Relaxed structures: Pd4AuZn5

Films of Pd4AuZn5 with (110) faces were cut to different thicknesses. Each has the bulk's composition, and bare surfaces. The in-plane lattice was held at the bulk's, and all atoms relaxed.

The (110) surface of Pd4AuZn5 (P4/mmm), 4.1 Å film, relaxed in r2SCAN:
20
Lattice="17.0303 0 0 0 4.0959 0 0 0 15.0308" pbc="T T F"
Au 0 2.048 6.324
Zn 8.515 0 6.425
Zn 1.751 0 6.474
Zn 5.159 0 6.467
Zn 11.871 0 6.467
Zn 15.279 0 6.474
Pd 3.461 2.048 6.589
Pd 6.859 2.048 6.577
Pd 10.172 2.048 6.577
Pd 13.569 2.048 6.589
Pd 3.461 0 8.441
Pd 13.569 0 8.441
Pd 6.859 0 8.454
Pd 10.172 0 8.454
Zn 1.751 2.048 8.557
Zn 5.159 2.048 8.563
Zn 8.515 2.048 8.606
Zn 11.871 2.048 8.563
Zn 15.279 2.048 8.557
Au 0 0 8.706

The (110) surface of Pd4AuZn5 (P4/mmm), 4.1 Å film, relaxed in PBEsol:
20
Lattice="17.0259 0 0 0 4.0616 0 0 0 15.0308" pbc="T T F"
Zn 8.513 0 6.423
Au 0 2.031 6.397
Zn 1.764 0 6.467
Zn 5.161 0 6.462
Zn 11.865 0 6.462
Zn 15.262 0 6.467
Pd 3.469 2.031 6.598
Pd 6.857 2.031 6.588
Pd 10.169 2.031 6.588
Pd 13.557 2.031 6.598
Pd 3.469 0 8.433
Pd 6.857 0 8.442
Pd 10.169 0 8.442
Pd 13.557 0 8.433
Au 0 0 8.634
Zn 1.764 2.031 8.564
Zn 5.161 2.031 8.569
Zn 8.513 2.031 8.608
Zn 11.865 2.031 8.569
Zn 15.262 2.031 8.564

The (110) surface of Pd4AuZn5 (P4/mmm), 6.1 Å film, relaxed in r2SCAN:
30
Lattice="17.0303 0 0 0 4.0959 0 0 0 17.0615" pbc="T T F"
Zn 1.808 0 6.387
Zn 15.222 0 6.387
Au 0 2.048 6.445
Zn 5.138 0 6.473
Zn 8.515 0 6.485
Zn 11.892 0 6.473
Pd 3.445 2.048 6.571
Pd 6.823 2.048 6.59
Pd 10.207 2.048 6.59
Pd 13.585 2.048 6.571
Au 0 0 8.531
Pd 3.438 0 8.531
Pd 6.818 0 8.531
Pd 10.212 0 8.531
Pd 13.592 0 8.531
Zn 1.797 2.048 8.531
Zn 5.128 2.048 8.531
Zn 8.515 2.048 8.531
Zn 11.902 2.048 8.531
Zn 15.234 2.048 8.531
Pd 3.445 2.048 10.491
Pd 6.823 2.048 10.472
Pd 10.207 2.048 10.472
Pd 13.585 2.048 10.491
Zn 5.138 0 10.588
Zn 8.515 0 10.577
Zn 11.892 0 10.588
Au 0 2.048 10.617
Zn 1.808 0 10.674
Zn 15.222 0 10.674

The (110) surface of Pd4AuZn5 (P4/mmm), 6.1 Å film, relaxed in PBEsol:
30
Lattice="17.0259 0 0 0 4.0616 0 0 0 17.0615" pbc="T T F"
Zn 1.804 0 6.398
Zn 15.222 0 6.398
Zn 5.134 0 6.483
Zn 8.513 0 6.495
Zn 11.892 0 6.483
Au 0 2.031 6.477
Pd 3.442 2.031 6.588
Pd 6.82 2.031 6.606
Pd 10.206 2.031 6.606
Pd 13.584 2.031 6.588
Au 0 0 8.531
Pd 3.436 0 8.531
Pd 6.815 0 8.531
Pd 10.211 0 8.531
Pd 13.59 0 8.531
Zn 1.788 2.031 8.531
Zn 5.125 2.031 8.531
Zn 8.513 2.031 8.531
Zn 11.901 2.031 8.531
Zn 15.238 2.031 8.531
Pd 3.442 2.031 10.474
Pd 6.82 2.031 10.455
Pd 10.206 2.031 10.455
Pd 13.584 2.031 10.474
Zn 5.134 0 10.578
Zn 8.513 0 10.567
Zn 11.892 0 10.578
Au 0 2.031 10.585
Zn 1.804 0 10.663
Zn 15.222 0 10.663

The (110) surface of Pd4AuZn5 (P4/mmm), 8.1 Å film, relaxed in r2SCAN:
40
Lattice="17.0303 0 0 0 4.0959 0 0 0 19.0923" pbc="T T F"
Zn 1.798 0 6.426
Zn 8.515 0 6.449
Zn 15.233 0 6.426
Au 0 2.048 6.427
Zn 5.162 0 6.465
Zn 11.868 0 6.465
Pd 3.498 2.048 6.542
Pd 13.532 2.048 6.542
Pd 6.856 2.048 6.558
Pd 10.174 2.048 6.558
Pd 3.489 0 8.543
Pd 6.836 0 8.542
Pd 10.194 0 8.542
Pd 13.541 0 8.543
Zn 1.827 2.048 8.473
Zn 5.158 2.048 8.517
Zn 8.515 2.048 8.532
Zn 11.872 2.048 8.517
Zn 15.203 2.048 8.473
Au 0 0 8.578
Au 0 2.048 10.515
Pd 3.489 2.048 10.549
Pd 6.836 2.048 10.55
Pd 10.194 2.048 10.55
Pd 13.541 2.048 10.549
Zn 1.827 0 10.619
Zn 5.158 0 10.576
Zn 8.515 0 10.56
Zn 11.872 0 10.576
Zn 15.203 0 10.619
Pd 3.498 0 12.55
Pd 6.856 0 12.534
Pd 10.174 0 12.534
Pd 13.532 0 12.55
Zn 5.162 2.048 12.628
Zn 8.515 2.048 12.643
Zn 11.868 2.048 12.628
Au 0 0 12.665
Zn 1.798 2.048 12.666
Zn 15.233 2.048 12.666

The (110) surface of Pd4AuZn5 (P4/mmm), 8.1 Å film, relaxed in PBEsol:
40
Lattice="17.0259 0 0 0 4.0616 0 0 0 19.0923" pbc="T T F"
Zn 1.805 0 6.442
Zn 15.221 0 6.442
Zn 5.163 0 6.479
Zn 8.513 0 6.466
Zn 11.862 0 6.479
Au 0 2.031 6.481
Pd 3.497 2.031 6.571
Pd 6.853 2.031 6.585
Pd 10.173 2.031 6.585
Pd 13.529 2.031 6.571
Pd 6.835 0 8.547
Pd 10.191 0 8.547
Zn 1.827 2.031 8.491
Zn 5.16 2.031 8.529
Zn 8.513 2.031 8.544
Zn 11.866 2.031 8.529
Zn 15.199 2.031 8.491
Au 0 0 8.579
Pd 3.49 0 8.55
Pd 13.536 0 8.55
Zn 8.513 0 10.548
Au 0 2.031 10.513
Pd 3.49 2.031 10.542
Pd 6.835 2.031 10.545
Pd 10.191 2.031 10.545
Pd 13.536 2.031 10.542
Zn 1.827 0 10.601
Zn 5.16 0 10.563
Zn 11.866 0 10.563
Zn 15.199 0 10.601
Pd 3.497 0 12.521
Pd 6.853 0 12.507
Pd 10.173 0 12.507
Pd 13.529 0 12.521
Au 0 0 12.611
Zn 1.805 2.031 12.65
Zn 5.163 2.031 12.613
Zn 8.513 2.031 12.626
Zn 11.862 2.031 12.613
Zn 15.221 2.031 12.65
